Relaxed structures: Ti2SiGe

Biaxial strain was applied to Ti2SiGe in the (010) plane. Positive strain is tensile. Indices refer to the conventional cell of the ordered crystal (C2/m). The atoms and the rest of the lattice relaxed, so that the only stress is the imposed one.

Ti2SiGe (C2/m), -1.2% biaxial strain in the (010) plane, relaxed in PBEsol (VASP):
{"group": "C2/m", "cell": {"a": 4.312, "b": 3.682, "c": 7.432, "beta": 94.84}, "sites": [["Ge", "2d", 0, 0.5, 0.5], ["Si", "2b", 0, 0.5, 0], ["Ti", "4i", 0.0044, 0, 0.2413]]}

Ti2SiGe (C2/m), -2.4% biaxial strain in the (010) plane, relaxed in PBEsol (VASP):
{"group": "C2/m", "cell": {"a": 4.26, "b": 3.728, "c": 7.342, "beta": 94.84}, "sites": [["Ge", "2d", 0, 0.5, 0.5], ["Si", "2b", 0, 0.5, 0], ["Ti", "4i", 0.0046, 0, 0.2411]]}

Ti2SiGe (C2/m), -3.6% biaxial strain in the (010) plane, relaxed in PBEsol (VASP):
{"group": "C2/m", "cell": {"a": 4.208, "b": 3.78, "c": 7.252, "beta": 94.84}, "sites": [["Ge", "2d", 0, 0.5, 0.5], ["Si", "2b", 0, 0.5, 0], ["Ti", "4i", 0.005, 0, 0.241]]}

Ti2SiGe (C2/m), -3.6% biaxial strain in the (010) plane, other dimensions held, relaxed in PBEsol (VASP):
{"group": "C2/m", "cell": {"a": 4.208, "b": 3.639, "c": 7.252, "beta": 94.84}, "sites": [["Ge", "2d", 0, 0.5, 0.5], ["Si", "2b", 0, 0.5, 0], ["Ti", "4i", 0.004, 0, 0.2418]]}
